Relaxed structures: Ti3CN2

Biaxial strain was applied to Ti3CN2 in the (0001) plane. Positive strain is tensile. Indices refer to the conventional cell of the ordered crystal (P-3m1). On the cubic axes of the simpler crystal in which C and N aren't told apart, (0001) is of the type {111}. The atoms and the rest of the lattice relaxed, so that the only stress is the imposed one.

Ti3CN2 (P-3m1), relaxed in LDA (VASP):
{"group": "P-3m1", "cell": {"a": 2.977, "c": 7.289}, "sites": [["C", "1a", 0, 0, 0], ["N", "2d", "1/3", "2/3", 0.3366], ["Ti", "1b", 0, 0, 0.5], ["Ti", "2d", "1/3", "2/3", 0.8335]]}

Ti3CN2 (P-3m1), +0.5% biaxial strain in the (0001) plane, relaxed in PBE (our DFT code):
{"group": "P-3m1", "cell": {"a": 3.039, "c": 7.384}, "sites": [["C", "1a", 0, 0, 0], ["N", "2d", "1/3", "2/3", 0.3373], ["Ti", "1b", 0, 0, 0.5], ["Ti", "2d", "1/3", "2/3", 0.8348]]}

Ti3CN2 (P-3m1), +0.5% biaxial strain in the (0001) plane, relaxed in LDA (VASP):
{"group": "P-3m1", "cell": {"a": 2.992, "c": 7.265}, "sites": [["C", "1a", 0, 0, 0], ["N", "2d", "1/3", "2/3", 0.3368], ["Ti", "1b", 0, 0, 0.5], ["Ti", "2d", "1/3", "2/3", 0.8336]]}

Ti3CN2 (P-3m1), +1% biaxial strain in the (0001) plane, relaxed in PBE (our DFT code):
{"group": "P-3m1", "cell": {"a": 3.054, "c": 7.363}, "sites": [["C", "1a", 0, 0, 0], ["N", "2d", "1/3", "2/3", 0.3375], ["Ti", "1b", 0, 0, 0.5], ["Ti", "2d", "1/3", "2/3", 0.8349]]}

Ti3CN2 (P-3m1), +1% biaxial strain in the (0001) plane, relaxed in LDA (VASP):
{"group": "P-3m1", "cell": {"a": 3.007, "c": 7.242}, "sites": [["C", "1a", 0, 0, 0], ["N", "2d", "1/3", "2/3", 0.3369], ["Ti", "1b", 0, 0, 0.5], ["Ti", "2d", "1/3", "2/3", 0.8336]]}

Ti3CN2 (P-3m1), +1.5% biaxial strain in the (0001) plane, relaxed in PBE (our DFT code):
{"group": "P-3m1", "cell": {"a": 3.07, "c": 7.342}, "sites": [["C", "1a", 0, 0, 0], ["N", "2d", "1/3", "2/3", 0.3376], ["Ti", "1b", 0, 0, 0.5], ["Ti", "2d", "1/3", "2/3", 0.835]]}

Ti3CN2 (P-3m1), +1.5% biaxial strain in the (0001) plane, relaxed in LDA (VASP):
{"group": "P-3m1", "cell": {"a": 3.022, "c": 7.219}, "sites": [["C", "1a", 0, 0, 0], ["N", "2d", "1/3", "2/3", 0.3371], ["Ti", "1b", 0, 0, 0.5], ["Ti", "2d", "1/3", "2/3", 0.8337]]}

Ti3CN2 (P-3m1), +1.5% biaxial strain in the (0001) plane, relaxed in r2SCAN (our DFT code):
{"group": "P-3m1", "cell": {"a": 3.061, "c": 7.325}, "sites": [["C", "1a", 0, 0, 0], ["N", "2d", "1/3", "2/3", 0.338], ["Ti", "1b", 0, 0, 0.5], ["Ti", "2d", "1/3", "2/3", 0.8351]]}

Ti3CN2 (P-3m1), +1.5% biaxial strain in the (0001) plane, other dimensions held, relaxed in PBE (our DFT code):
{"group": "P-3m1", "cell": {"a": 3.07, "c": 7.405}, "sites": [["C", "1a", 0, 0, 0], ["N", "2d", "1/3", "2/3", 0.3376], ["Ti", "1b", 0, 0, 0.5], ["Ti", "2d", "1/3", "2/3", 0.8351]]}

Ti3CN2 (P-3m1), +1.5% biaxial strain in the (0001) plane, other dimensions held, relaxed in LDA (VASP):
{"group": "P-3m1", "cell": {"a": 3.022, "c": 7.288}, "sites": [["C", "1a", 0, 0, 0], ["N", "2d", "1/3", "2/3", 0.337], ["Ti", "1b", 0, 0, 0.5], ["Ti", "2d", "1/3", "2/3", 0.8338]]}
